Relaxed structures: CaZn2AsSb

One point defect at a time was put into CaZn2AsSb: Zn vacancy (4-fold site); Sb vacancy. The perfect cell has 30 atoms. Its lattice was held, and the atoms relaxed.

A neutral Zn vacancy (4-fold site) in CaZn2AsSb (P3m1), 30-atom cell, relaxed in PBEsol (VASP):
{"group": "P31m", "cell": {"a": 7.396, "c": 14.299}, "sites": [["As", "1a", 0, 0, 0.1203], ["As", "1a", 0, 0, 0.6239], ["As", "2b", "1/3", "2/3", 0.1357], ["As", "2b", "1/3", "2/3", 0.629], ["Ca", "3c", 0, 0.6533, 0.5063], ["Ca", "3c", 0, 0.6635, 0.014], ["Sb", "3c", 0, 0.295, 0.3663], ["Sb", "3c", 0, 0.3309, 0.8725], ["Zn", "1a", 0, 0, 0.8031], ["Zn", "2b", "1/3", "2/3", 0.3183], ["Zn", "2b", "1/3", "2/3", 0.8088], ["Zn", "3c", 0, 0.3197, 0.181], ["Zn", "3c", 0, 0.3302, 0.6799]]}

A neutral Sb vacancy in CaZn2AsSb (P3m1), 30-atom cell, relaxed in PBEsol (VASP):
{"group": "P31m", "cell": {"a": 7.396, "c": 14.299}, "sites": [["As", "3c", 0, 0.6684, 0.6244], ["As", "3c", 0, 0.6725, 0.1333], ["Ca", "3c", 0, 0.3318, 0.0112], ["Ca", "3c", 0, 0.3391, 0.505], ["Sb", "1a", 0, 0, 0.871], ["Sb", "2b", "1/3", "2/3", 0.3646], ["Sb", "2b", "1/3", "2/3", 0.8705], ["Zn", "1a", 0, 0, 0.1951], ["Zn", "1a", 0, 0, 0.6792], ["Zn", "2b", "1/3", "2/3", 0.179], ["Zn", "2b", "1/3", "2/3", 0.6778], ["Zn", "3c", 0, 0.6674, 0.8069], ["Zn", "3c", 0, 0.7289, 0.3185]]}
